Relaxed structures: Ti6CN5

Shear strain was applied to Ti6CN5 between [010] and [100]. The strain is the decrease of the right angle between them, in hundredths of a radian. Indices refer to the conventional cell of the ordered crystal (P2/m). On the cubic axes of the simpler crystal in which C and N aren't told apart, [010] is of the type <110> and [100] is of the type <211>. Only the atoms relaxed in the strained cells.

Ti6CN5 (P2/m), +1.12% shear strain between [010] and [100], relaxed in PBEsol (Quantum ESPRESSO):
{"group": "P-1", "cell": {"a": 2.981, "b": 5.171, "c": 7.306, "alpha": 89.95, "beta": 90.0, "gamma": 89.36}, "sites": [["C", "1h", 0.5, 0.5, 0.5], ["N", "1b", 0, 0, 0.5], ["N", "2i", 0.0002, 0.3326, 0.8345], ["N", "2i", 0.4999, 0.8343, 0.8355], ["Ti", "1a", 0, 0, 0], ["Ti", "1e", 0.5, 0.5, 0], ["Ti", "2i", 0.0008, 0.3344, 0.3336], ["Ti", "2i", 0.4997, 0.8312, 0.3339]]}

Ti6CN5 (P2/m), +2.25% shear strain between [010] and [100], relaxed in PBEsol (Quantum ESPRESSO):
{"group": "P-1", "cell": {"a": 2.981, "b": 5.171, "c": 7.306, "alpha": 89.95, "beta": 90.0, "gamma": 88.71}, "sites": [["C", "1h", 0.5, 0.5, 0.5], ["N", "1b", 0, 0, 0.5], ["N", "2i", 0.0004, 0.3326, 0.8345], ["N", "2i", 0.4998, 0.8343, 0.8355], ["Ti", "1a", 0, 0, 0], ["Ti", "1e", 0.5, 0.5, 0], ["Ti", "2i", 0.0017, 0.3344, 0.3336], ["Ti", "2i", 0.4993, 0.8311, 0.3339]]}

Ti6CN5 (P2/m), +3.38% shear strain between [010] and [100], relaxed in PBEsol (Quantum ESPRESSO):
{"group": "P-1", "cell": {"a": 2.982, "b": 5.171, "c": 7.306, "alpha": 89.95, "beta": 90.0, "gamma": 88.06}, "sites": [["C", "1h", 0.5, 0.5, 0.5], ["N", "1b", 0, 0, 0.5], ["N", "2i", 0.0006, 0.3326, 0.8346], ["N", "2i", 0.4997, 0.8343, 0.8355], ["Ti", "1a", 0, 0, 0], ["Ti", "1e", 0.5, 0.5, 0], ["Ti", "2i", 0.0025, 0.3345, 0.3337], ["Ti", "2i", 0.499, 0.8311, 0.3339]]}
